Relaxed structures: Ag2LiPO4

In Ag2LiPO4, a fraction x of the Ag atoms was replaced by Au. Every composition used one cell of 8 atoms with 2 of these sites, and the atoms and the lattice relaxed.

Ag2LiPO4 (I-4), relaxed in r2SCAN (VASP):
{"group": "I-4", "cell": {"a": 4.892, "c": 8.159}, "sites": [["Ag", "2b", 0, 0, 0.5], ["Ag", "2c", 0, 0.5, 0.25], ["Li", "2d", 0, 0.5, 0.75], ["O", "8g", 0.1394, 0.2168, 0.8906], ["P", "2a", 0, 0, 0]]}

Ag2LiPO4 (I-4), relaxed in PBEsol (VASP):
{"group": "I-4", "cell": {"a": 4.835, "c": 8.29}, "sites": [["Ag", "2b", 0, 0, 0.5], ["Ag", "2c", 0, 0.5, 0.25], ["Li", "2d", 0, 0.5, 0.75], ["O", "8g", 0.146, 0.2177, 0.891], ["P", "2a", 0, 0, 0]]}

Ag2LiPO4 (I-4), relaxed in vdW-DF3-opt1 (Quantum ESPRESSO):
{"group": "I-4", "cell": {"a": 4.865, "c": 8.22}, "sites": [["Ag", "2b", 0, 0, 0.5], ["Ag", "2d", 0, 0.5, 0.75], ["Li", "2a", 0, 0, 0], ["O", "8g", 0.1429, 0.2811, 0.14], ["P", "2c", 0, 0.5, 0.25]]}

Ag2LiPO4 (I-4), relaxed in r2SCAN+D4 (VASP):
{"group": "I-4", "cell": {"a": 4.874, "c": 8.092}, "sites": [["Ag", "2b", 0, 0, 0.5], ["Ag", "2d", 0, 0.5, 0.75], ["Li", "2a", 0, 0, 0], ["O", "8g", 0.139, 0.2821, 0.14], ["P", "2c", 0, 0.5, 0.25]]}

AgAuLiPO4 (I-4), unstable to distortion according to a learned potential, relaxed in PBEsol (VASP):
{"group": "I-4", "cell": {"a": 4.863, "c": 8.247}, "sites": [["Ag", "2c", 0, 0.5, 0.25], ["Au", "2a", 0, 0, 0], ["Li", "2b", 0, 0, 0.5], ["O", "8g", 0.1413, 0.7197, 0.6409], ["P", "2d", 0, 0.5, 0.75]]}

AgAuLiPO4 (I-4), unstable to distortion according to a learned potential, relaxed in vdW-DF3-opt1 (Quantum ESPRESSO):
{"group": "I-4", "cell": {"a": 4.892, "c": 8.187}, "sites": [["Ag", "2b", 0, 0, 0.5], ["Au", "2c", 0, 0.5, 0.25], ["Li", "2d", 0, 0.5, 0.75], ["O", "8g", 0.1381, 0.2209, 0.89], ["P", "2a", 0, 0, 0]]}

AgAuLiPO4 (I-4), unstable to distortion according to a learned potential, relaxed in r2SCAN+D4 (VASP):
{"group": "I-4", "cell": {"a": 4.904, "c": 8.069}, "sites": [["Ag", "2b", 0, 0, 0.5], ["Au", "2c", 0, 0.5, 0.25], ["Li", "2d", 0, 0.5, 0.75], ["O", "8g", 0.1345, 0.2193, 0.8898], ["P", "2a", 0, 0, 0]]}

Au2LiPO4 (I-4), unstable to distortion according to a learned potential, relaxed in PBEsol (VASP):
{"group": "I-4", "cell": {"a": 4.852, "c": 8.34}, "sites": [["Au", "2b", 0, 0, 0.5], ["Au", "2d", 0, 0.5, 0.75], ["Li", "2a", 0, 0, 0], ["O", "8g", 0.138, 0.2791, 0.1412], ["P", "2c", 0, 0.5, 0.25]]}

Au2LiPO4 (I-4), unstable to distortion according to a learned potential, relaxed in vdW-DF3-opt1 (Quantum ESPRESSO):
{"group": "I-4", "cell": {"a": 4.883, "c": 8.279}, "sites": [["Au", "2b", 0, 0, 0.5], ["Au", "2d", 0, 0.5, 0.75], ["Li", "2a", 0, 0, 0], ["O", "8g", 0.1346, 0.2781, 0.1402], ["P", "2c", 0, 0.5, 0.25]]}

Au2LiPO4 (I-4), unstable to distortion according to a learned potential, relaxed in r2SCAN+D4 (VASP):
{"group": "I-4", "cell": {"a": 4.887, "c": 8.207}, "sites": [["Au", "2b", 0, 0, 0.5], ["Au", "2c", 0, 0.5, 0.25], ["Li", "2d", 0, 0.5, 0.75], ["O", "8g", 0.1312, 0.2207, 0.8907], ["P", "2a", 0, 0, 0]]}
